Relaxed structures: HfIn3N4

Biaxial strain was applied to HfIn3N4 in the (110) plane. Positive strain is tensile. The atoms and the rest of the lattice relaxed, so that the only stress is the imposed one.

HfIn3N4 (Pm-3m), relaxed in rVV10 (VASP):
{"group": "Pm-3m", "cell": {"a": 4.752}, "sites": [["Hf", "1b", 0.5, 0.5, 0.5], ["In", "3d", 0, 0, 0.5], ["N", "1a", 0, 0, 0], ["N", "3c", 0, 0.5, 0.5]]}

HfIn3N4 (Pm-3m), relaxed in TPSS (VASP):
{"group": "Pm-3m", "cell": {"a": 4.693}, "sites": [["Hf", "1b", 0.5, 0.5, 0.5], ["In", "3d", 0, 0, 0.5], ["N", "1a", 0, 0, 0], ["N", "3c", 0, 0.5, 0.5]]}

HfIn3N4 (Pm-3m), relaxed in SCAN+rVV10 (VASP):
{"group": "Pm-3m", "cell": {"a": 4.652}, "sites": [["Hf", "1b", 0.5, 0.5, 0.5], ["In", "3d", 0, 0, 0.5], ["N", "1a", 0, 0, 0], ["N", "3c", 0, 0.5, 0.5]]}

HfIn3N4 (Pm-3m), -0.8% biaxial strain in the (110) plane, relaxed in r2SCAN (our DFT code):
{"group": "Cmmm", "cell": {"a": 6.557, "b": 6.664, "c": 4.637}, "sites": [["Hf", "2d", 0, 0, 0.5], ["In", "2c", 0, 0.5, 0.5], ["In", "4e", 0.25, 0.25, 0], ["N", "2a", 0, 0, 0], ["N", "2b", 0, 0.5, 0], ["N", "4f", 0.25, 0.25, 0.5]]}

HfIn3N4 (Pm-3m), -0.8% biaxial strain in the (110) plane, relaxed in PBEsol (our DFT code):
{"group": "Cmmm", "cell": {"a": 6.539, "b": 6.645, "c": 4.624}, "sites": [["Hf", "2d", 0, 0, 0.5], ["In", "2c", 0, 0.5, 0.5], ["In", "4e", 0.25, 0.25, 0], ["N", "2a", 0, 0, 0], ["N", "2b", 0, 0.5, 0], ["N", "4f", 0.25, 0.25, 0.5]]}

HfIn3N4 (Pm-3m), -0.8% biaxial strain in the (110) plane, relaxed in rVV10 (VASP):
{"group": "Cmmm", "cell": {"a": 6.667, "b": 6.772, "c": 4.714}, "sites": [["Hf", "2d", 0, 0, 0.5], ["In", "2c", 0, 0.5, 0.5], ["In", "4e", 0.25, 0.25, 0], ["N", "2a", 0, 0, 0], ["N", "2b", 0, 0.5, 0], ["N", "4f", 0.25, 0.25, 0.5]]}

HfIn3N4 (Pm-3m), -0.8% biaxial strain in the (110) plane, relaxed in TPSS (VASP):
{"group": "Cmmm", "cell": {"a": 6.584, "b": 6.693, "c": 4.656}, "sites": [["Hf", "2d", 0, 0, 0.5], ["In", "2c", 0, 0.5, 0.5], ["In", "4e", 0.25, 0.25, 0], ["N", "2a", 0, 0, 0], ["N", "2b", 0, 0.5, 0], ["N", "4f", 0.25, 0.25, 0.5]]}

HfIn3N4 (Pm-3m), -0.8% biaxial strain in the (110) plane, relaxed in SCAN+rVV10 (VASP):
{"group": "Cmmm", "cell": {"a": 6.526, "b": 6.637, "c": 4.615}, "sites": [["Hf", "2d", 0, 0, 0.5], ["In", "2c", 0, 0.5, 0.5], ["In", "4e", 0.25, 0.25, 0], ["N", "2a", 0, 0, 0], ["N", "2b", 0, 0.5, 0], ["N", "4f", 0.25, 0.25, 0.5]]}

HfIn3N4 (Pm-3m), -0.8% biaxial strain in the (110) plane, relaxed in HSE06 (our DFT code):
{"group": "Cmmm", "cell": {"a": 6.54, "b": 6.654, "c": 4.624}, "sites": [["Hf", "2d", 0, 0, 0.5], ["In", "2c", 0, 0.5, 0.5], ["In", "4e", 0.25, 0.25, 0], ["N", "2a", 0, 0, 0], ["N", "2b", 0, 0.5, 0], ["N", "4f", 0.25, 0.25, 0.5]]}

HfIn3N4 (Pm-3m), +0.8% biaxial strain in the (110) plane, relaxed in r2SCAN (our DFT code):
{"group": "Cmmm", "cell": {"a": 6.558, "b": 6.663, "c": 4.712}, "sites": [["Hf", "2d", 0, 0, 0.5], ["In", "2c", 0, 0.5, 0.5], ["In", "4e", 0.25, 0.25, 0], ["N", "2a", 0, 0, 0], ["N", "2b", 0, 0.5, 0], ["N", "4f", 0.25, 0.25, 0.5]]}

HfIn3N4 (Pm-3m), +0.8% biaxial strain in the (110) plane, relaxed in PBEsol (our DFT code):
{"group": "Cmmm", "cell": {"a": 6.541, "b": 6.645, "c": 4.699}, "sites": [["Hf", "2d", 0, 0, 0.5], ["In", "2c", 0, 0.5, 0.5], ["In", "4e", 0.25, 0.25, 0], ["N", "2a", 0, 0, 0], ["N", "2b", 0, 0.5, 0], ["N", "4f", 0.25, 0.25, 0.5]]}

HfIn3N4 (Pm-3m), +0.8% biaxial strain in the (110) plane, relaxed in rVV10 (VASP):
{"group": "Cmmm", "cell": {"a": 6.672, "b": 6.774, "c": 4.79}, "sites": [["Hf", "2d", 0, 0, 0.5], ["In", "2c", 0, 0.5, 0.5], ["In", "4e", 0.25, 0.25, 0], ["N", "2a", 0, 0, 0], ["N", "2b", 0, 0.5, 0], ["N", "4f", 0.25, 0.25, 0.5]]}

HfIn3N4 (Pm-3m), +0.8% biaxial strain in the (110) plane, relaxed in TPSS (VASP):
{"group": "Cmmm", "cell": {"a": 6.584, "b": 6.69, "c": 4.731}, "sites": [["Hf", "2d", 0, 0, 0.5], ["In", "2c", 0, 0.5, 0.5], ["In", "4e", 0.25, 0.25, 0], ["N", "2a", 0, 0, 0], ["N", "2b", 0, 0.5, 0], ["N", "4f", 0.25, 0.25, 0.5]]}

HfIn3N4 (Pm-3m), +0.8% biaxial strain in the (110) plane, relaxed in SCAN+rVV10 (VASP):
{"group": "Cmmm", "cell": {"a": 6.526, "b": 6.632, "c": 4.689}, "sites": [["Hf", "2d", 0, 0, 0.5], ["In", "2c", 0, 0.5, 0.5], ["In", "4e", 0.25, 0.25, 0], ["N", "2a", 0, 0, 0], ["N", "2b", 0, 0.5, 0], ["N", "4f", 0.25, 0.25, 0.5]]}

HfIn3N4 (Pm-3m), +0.8% biaxial strain in the (110) plane, relaxed in HSE06 (our DFT code):
{"group": "Cmmm", "cell": {"a": 6.531, "b": 6.645, "c": 4.699}, "sites": [["Hf", "2d", 0, 0, 0.5], ["In", "2c", 0, 0.5, 0.5], ["In", "4e", 0.25, 0.25, 0], ["N", "2a", 0, 0, 0], ["N", "2b", 0, 0.5, 0], ["N", "4f", 0.25, 0.25, 0.5]]}

HfIn3N4 (Pm-3m), +1.6% biaxial strain in the (110) plane, relaxed in r2SCAN (our DFT code):
{"group": "Cmmm", "cell": {"a": 6.506, "b": 6.716, "c": 4.749}, "sites": [["Hf", "2d", 0, 0, 0.5], ["In", "2c", 0, 0.5, 0.5], ["In", "4e", 0.25, 0.25, 0], ["N", "2a", 0, 0, 0], ["N", "2b", 0, 0.5, 0], ["N", "4f", 0.25, 0.25, 0.5]]}

HfIn3N4 (Pm-3m), +1.6% biaxial strain in the (110) plane, relaxed in PBEsol (our DFT code):
{"group": "Cmmm", "cell": {"a": 6.488, "b": 6.698, "c": 4.736}, "sites": [["Hf", "2d", 0, 0, 0.5], ["In", "2c", 0, 0.5, 0.5], ["In", "4e", 0.25, 0.25, 0], ["N", "2a", 0, 0, 0], ["N", "2b", 0, 0.5, 0], ["N", "4f", 0.25, 0.25, 0.5]]}

HfIn3N4 (Pm-3m), +1.6% biaxial strain in the (110) plane, relaxed in rVV10 (VASP):
{"group": "Cmmm", "cell": {"a": 6.624, "b": 6.828, "c": 4.828}, "sites": [["Hf", "2d", 0, 0, 0.5], ["In", "2c", 0, 0.5, 0.5], ["In", "4e", 0.25, 0.25, 0], ["N", "2a", 0, 0, 0], ["N", "2b", 0, 0.5, 0], ["N", "4f", 0.25, 0.25, 0.5]]}

HfIn3N4 (Pm-3m), +1.6% biaxial strain in the (110) plane, relaxed in TPSS (VASP):
{"group": "Cmmm", "cell": {"a": 6.531, "b": 6.743, "c": 4.768}, "sites": [["Hf", "2d", 0, 0, 0.5], ["In", "2c", 0, 0.5, 0.5], ["In", "4e", 0.25, 0.25, 0], ["N", "2a", 0, 0, 0], ["N", "2b", 0, 0.5, 0], ["N", "4f", 0.25, 0.25, 0.5]]}

HfIn3N4 (Pm-3m), +1.6% biaxial strain in the (110) plane, relaxed in SCAN+rVV10 (VASP):
{"group": "Cmmm", "cell": {"a": 6.472, "b": 6.684, "c": 4.727}, "sites": [["Hf", "2d", 0, 0, 0.5], ["In", "2c", 0, 0.5, 0.5], ["In", "4e", 0.25, 0.25, 0], ["N", "2a", 0, 0, 0], ["N", "2b", 0, 0.5, 0], ["N", "4f", 0.25, 0.25, 0.5]]}

HfIn3N4 (Pm-3m), +1.6% biaxial strain in the (110) plane, relaxed in HSE06 (our DFT code):
{"group": "Cmmm", "cell": {"a": 6.481, "b": 6.698, "c": 4.736}, "sites": [["Hf", "2d", 0, 0, 0.5], ["In", "2c", 0, 0.5, 0.5], ["In", "4e", 0.25, 0.25, 0], ["N", "2a", 0, 0, 0], ["N", "2b", 0, 0.5, 0], ["N", "4f", 0.25, 0.25, 0.5]]}

HfIn3N4 (Pm-3m), +1.6% biaxial strain in the (110) plane, other dimensions held, relaxed in r2SCAN (our DFT code):
{"group": "Cmmm", "cell": {"a": 6.61, "b": 6.716, "c": 4.749}, "sites": [["Hf", "2d", 0, 0, 0.5], ["In", "2c", 0, 0.5, 0.5], ["In", "4e", 0.25, 0.25, 0], ["N", "2a", 0, 0, 0], ["N", "2b", 0, 0.5, 0], ["N", "4f", 0.25, 0.25, 0.5]]}

HfIn3N4 (Pm-3m), +1.6% biaxial strain in the (110) plane, other dimensions held, relaxed in PBEsol (our DFT code):
{"group": "Cmmm", "cell": {"a": 6.592, "b": 6.698, "c": 4.736}, "sites": [["Hf", "2d", 0, 0, 0.5], ["In", "2c", 0, 0.5, 0.5], ["In", "4e", 0.25, 0.25, 0], ["N", "2a", 0, 0, 0], ["N", "2b", 0, 0.5, 0], ["N", "4f", 0.25, 0.25, 0.5]]}

HfIn3N4 (Pm-3m), +1.6% biaxial strain in the (110) plane, other dimensions held, relaxed in rVV10 (VASP):
{"group": "Cmmm", "cell": {"a": 6.72, "b": 6.828, "c": 4.828}, "sites": [["Hf", "2d", 0, 0, 0.5], ["In", "2c", 0, 0.5, 0.5], ["In", "4e", 0.25, 0.25, 0], ["N", "2a", 0, 0, 0], ["N", "2b", 0, 0.5, 0], ["N", "4f", 0.25, 0.25, 0.5]]}

HfIn3N4 (Pm-3m), +1.6% biaxial strain in the (110) plane, other dimensions held, relaxed in TPSS (VASP):
{"group": "Cmmm", "cell": {"a": 6.637, "b": 6.743, "c": 4.768}, "sites": [["Hf", "2d", 0, 0, 0.5], ["In", "2c", 0, 0.5, 0.5], ["In", "4e", 0.25, 0.25, 0], ["N", "2a", 0, 0, 0], ["N", "2b", 0, 0.5, 0], ["N", "4f", 0.25, 0.25, 0.5]]}

HfIn3N4 (Pm-3m), +1.6% biaxial strain in the (110) plane, other dimensions held, relaxed in SCAN+rVV10 (VASP):
{"group": "Cmmm", "cell": {"a": 6.579, "b": 6.684, "c": 4.727}, "sites": [["Hf", "2d", 0, 0, 0.5], ["In", "2c", 0, 0.5, 0.5], ["In", "4e", 0.25, 0.25, 0], ["N", "2a", 0, 0, 0], ["N", "2b", 0, 0.5, 0], ["N", "4f", 0.25, 0.25, 0.5]]}

HfIn3N4 (Pm-3m), +1.6% biaxial strain in the (110) plane, other dimensions held, relaxed in HSE06 (our DFT code):
{"group": "Cmmm", "cell": {"a": 6.593, "b": 6.698, "c": 4.736}, "sites": [["Hf", "2d", 0, 0, 0.5], ["In", "2c", 0, 0.5, 0.5], ["In", "4e", 0.25, 0.25, 0], ["N", "2a", 0, 0, 0], ["N", "2b", 0, 0.5, 0], ["N", "4f", 0.25, 0.25, 0.5]]}
